Relaxed structures: Rb2NaCuF6

In Rb2NaCuF6, one Cu atom in 4 was replaced by Cd or Au. All runs used one cell of 40 atoms, in which the atoms and the lattice relaxed.

Cd substituting for Cu in Rb2NaCuF6 (Fm-3m), 1 in 4, spin-polarized, relaxed in r2SCAN (VASP):
{"group": "Pm-3m", "cell": {"a": 8.451}, "sites": [["Cd", "1b", 0.5, 0.5, 0.5], ["Cu", "3d", 0, 0, 0.5], ["F", "6e", 0, 0, 0.2729], ["F", "6f", 0.2498, 0.5, 0.5], ["F", "12h", 0, 0.2254, 0.5], ["Na", "1a", 0, 0, 0], ["Na", "3c", 0, 0.5, 0.5], ["Rb", "8g", 0.2478, 0.2478, 0.2478]]}

Cd substituting for Cu in Rb2NaCuF6 (Fm-3m), 1 in 4, spin-polarized, relaxed in PBEsol (Quantum ESPRESSO):
{"group": "Pm-3m", "cell": {"a": 8.501}, "sites": [["Cd", "1b", 0.5, 0.5, 0.5], ["Cu", "3d", 0, 0, 0.5], ["F", "6e", 0, 0, 0.2735], ["F", "6f", 0.2481, 0.5, 0.5], ["F", "12h", 0, 0.2226, 0.5], ["Na", "1a", 0, 0, 0], ["Na", "3c", 0, 0.5, 0.5], ["Rb", "8g", 0.2508, 0.2508, 0.2508]]}

Au substituting for Cu in Rb2NaCuF6 (Fm-3m), 1 in 4, spin-polarized, relaxed in r2SCAN (VASP):
{"group": "Pm-3m", "cell": {"a": 8.439}, "sites": [["Au", "1b", 0.5, 0.5, 0.5], ["Cu", "3d", 0, 0, 0.5], ["F", "6e", 0, 0, 0.2727], ["F", "6f", 0.2519, 0.5, 0.5], ["F", "12h", 0, 0.2262, 0.5], ["Na", "1a", 0, 0, 0], ["Na", "3c", 0, 0.5, 0.5], ["Rb", "8g", 0.2476, 0.2476, 0.2476]]}

Au substituting for Cu in Rb2NaCuF6 (Fm-3m), 1 in 4, spin-polarized, relaxed in PBEsol (Quantum ESPRESSO):
{"group": "Pm-3m", "cell": {"a": 8.47}, "sites": [["Au", "1b", 0.5, 0.5, 0.5], ["Cu", "3d", 0, 0, 0.5], ["F", "6e", 0, 0, 0.2723], ["F", "6f", 0.2553, 0.5, 0.5], ["F", "12h", 0, 0.2269, 0.5], ["Na", "1a", 0, 0, 0], ["Na", "3c", 0, 0.5, 0.5], ["Rb", "8g", 0.2457, 0.2457, 0.2457]]}
